Relaxed structures: BiSbSeTe2

Sheets with different numbers of (100) layers were taken from layered BiSbSeTe2, stacked as in the bulk. Indices refer to the conventional cell of the ordered crystal (C2/m). On the hexagonal axes of the simpler crystal in which Sb and Bi aren't told apart, (100) is of the type {0001}. Each sheet stands free in vacuum, and its atoms and in-plane lattice relaxed.

BiSbSeTe2 (C2/m), relaxed in PBE+D4 (CP2K):
{"group": "C2/m", "cell": {"a": 19.908, "b": 4.26, "c": 7.389, "beta": 97.05}, "sites": [["Bi", "4i", 0.0912, 0, 0.1977], ["Sb", "4i", 0.0911, 0.5, 0.6956], ["Se", "2b", 0, 0.5, 0], ["Se", "2c", 0, 0, 0.5], ["Te", "4i", 0.1803, 0, 0.886], ["Te", "4i", 0.1809, 0.5, 0.4008]]}

A sheet of BiSbSeTe2 (C2/m), 1 layer, relaxed in PBE+D4 (CP2K):
10
Lattice="7.3385 0 0 0 4.2292 0 0 0 20.1346" pbc="T T F"
Te 4.825 2.115 6.449
Te 1.282 0 6.494
Bi 6.105 0 8.242
Sb 2.458 2.115 8.261
Se 3.669 0 10.067
Se 0 2.115 10.067
Bi 1.233 0 11.893
Sb 4.881 2.115 11.874
Te 6.057 0 13.64
Te 2.514 2.115 13.685

A sheet of BiSbSeTe2 (C2/m), 2 layers, relaxed in PBE+D4 (CP2K):
20
Lattice="7.3623 0 0 0 4.2431 0 0 0 29.9856" pbc="T T F"
Te 4.836 2.122 6.422
Te 1.289 0 6.471
Bi 6.122 0 8.205
Sb 2.464 2.122 8.232
Se 3.688 0 10.034
Se 7.356 2.122 10.023
Bi 1.232 0 11.833
Sb 4.899 2.122 11.838
Te 6.088 0 13.608
Te 2.508 2.122 13.619
Te 3.64 0 16.367
Te 0.061 2.122 16.377
Sb 1.25 0 18.147
Bi 4.917 2.122 18.152
Se 6.155 0 19.963
Se 2.461 2.122 19.952
Sb 3.685 0 21.753
Bi 0.027 2.122 21.781
Te 4.86 2.122 23.514
Te 1.313 0 23.564
